MnFeCo3Ni3 (P-4m2)

The starting structure is that of Ni3Fe (Pm-3m), with half of the Ni replaced by Co and half of the Fe replaced by Mn in one ordered arrangement.

We optimised the atoms and lattice with plane-wave PBE in VASP, keeping the symmetry. We then ran revTPSS (VASP) and LDA (GPAW) on the result. For comparison we relaxed it with the machine-learned potential SevenNet-0.

Computing times, on virtual CPUs of a shared server
Method | k-points | One run
PBE (VASP) | 11×11×6 | not given
LDA (GPAW) | 11×11×6 | 6.7 min on 8 CPUs
revTPSS (VASP) | 11×11×6 | not given
SevenNet-0 | n/a | under 1 s on 1 CPU
One run is the wall time to compute the 8-atom cell from scratch, at fixed geometry with those k-points, plus any analysis of its bands, orbitals and charges, which differs between methods.

The density of states is a broadened average over interpolated bands, and can be 20% or more from the value at the Fermi level itself. The formation energy's elemental references include antiferromagnetic fcc Mn. The spins were started parallel, and another order may lie lower. The k-mesh alone can make changes of about 3% in the density of states, so its trend here is hardly resolved.

The crystal is tetragonal (P-4m2). Its primitive cell in POSCAR format:
MnFeCo3Ni3
1.0
-3.5607 0 0
0 -3.5607 0
0 0 7.0424
Mn Fe Co Ni
1 1 3 3
Direct
0 0 0
0 0 0.5
0.5 0.5 0
0 0.5 0.2527
0.5 0 0.7473
0.5 0 0.2535
0.5 0.5 0.5
0 0.5 0.7465

Property | Method and value
Formation energy (eV/atom) | PBE gives −0.021, SevenNet-0 gives 0.018
Spin moment per atom (μB) | PBE gives 1.48, revTPSS gives 1.56, LDA gives 1.35
Volume per atom (Å³) | PBE gives 11.16, SevenNet-0 gives 10.95
Bulk modulus (GPa) | SevenNet-0 gives 126
Density of states at E_F (states/eV per atom) | PBE gives 1.09, revTPSS gives 0.96, LDA gives 1.28

It has no band gap in PBE, and the states at the Fermi level are mainly Co d and Ni d. The force field MEAM disagrees on the bulk modulus, giving 189 GPa.

At 0 K, SevenNet-0 finds no imaginary vibration in a supercell of 64 atoms.